Relaxed structures: V5Ir

Films of V5Ir were cut with (010) or (100) faces. Each has the bulk's composition, and bare surfaces. Indices refer to the conventional cell of the ordered crystal (Cmmm). On the cubic axes of the simpler crystal in which V and Ir aren't told apart, (010) is of the type {110} and (100) is of the type {110}. The in-plane lattice was held at the bulk's, and all atoms relaxed.

The (100) surface of V5Ir (Cmmm), 8.5 Å film, relaxed in r2SCAN:
24
Lattice="12.5152 0 0 0 2.9547 0 0 0 19.3901" pbc="T T F"
V 2.165 0 6.526
V 6.258 0 6.501
V 10.35 0 6.526
V 4.228 1.477 6.54
V 8.287 1.477 6.54
Ir 0 1.477 6.597
V 0 0 8.568
V 4.139 0 8.633
V 8.376 0 8.633
V 2.101 1.477 8.625
Ir 6.258 1.477 8.631
V 10.414 1.477 8.625
V 2.118 0 10.757
V 6.258 0 10.822
V 10.397 0 10.757
Ir 0 1.477 10.759
V 4.156 1.477 10.765
V 8.359 1.477 10.765
V 2.029 1.477 12.85
Ir 6.258 1.477 12.793
V 10.486 1.477 12.85
V 0 0 12.889
V 4.093 0 12.864
V 8.422 0 12.864

The (100) surface of V5Ir (Cmmm), 8.5 Å film, relaxed in PBEsol:
24
Lattice="12.4504 0 0 0 2.9387 0 0 0 19.3901" pbc="T T F"
V 6.225 0 6.524
V 2.159 0 6.559
V 10.291 0 6.559
Ir 0 1.469 6.608
V 4.206 1.469 6.572
V 8.245 1.469 6.572
V 0 0 8.575
V 4.115 0 8.643
V 8.336 0 8.643
V 2.088 1.469 8.633
Ir 6.225 1.469 8.637
V 10.363 1.469 8.633
V 2.11 0 10.747
V 10.34 0 10.747
V 6.225 0 10.816
Ir 0 1.469 10.754
V 4.138 1.469 10.757
V 8.313 1.469 10.757
V 4.066 0 12.831
V 8.384 0 12.831
V 2.02 1.469 12.818
Ir 6.225 1.469 12.782
V 10.431 1.469 12.818
V 0 0 12.866

The (100) surface of V5Ir (Cmmm), 8.5 Å film, relaxed in r2SCAN+SOC:
24
Lattice="12.5119 0 0 0 2.9559 0 0 0 19.3901" pbc="T T F"
V 2.161 0 6.526
V 6.256 0 6.502
V 10.35 0 6.526
V 4.228 1.478 6.542
V 8.283 1.478 6.542
Ir 0 1.478 6.598
V 0 0 8.572
V 4.138 0 8.632
V 8.374 0 8.632
V 2.099 1.478 8.624
Ir 6.256 1.478 8.631
V 10.413 1.478 8.624
V 2.118 0 10.758
V 6.256 0 10.818
V 10.394 0 10.758
Ir 0 1.478 10.76
V 4.157 1.478 10.766
V 8.355 1.478 10.766
V 2.027 1.478 12.848
Ir 6.256 1.478 12.792
V 10.484 1.478 12.848
V 0 0 12.888
V 4.094 0 12.864
V 8.417 0 12.864
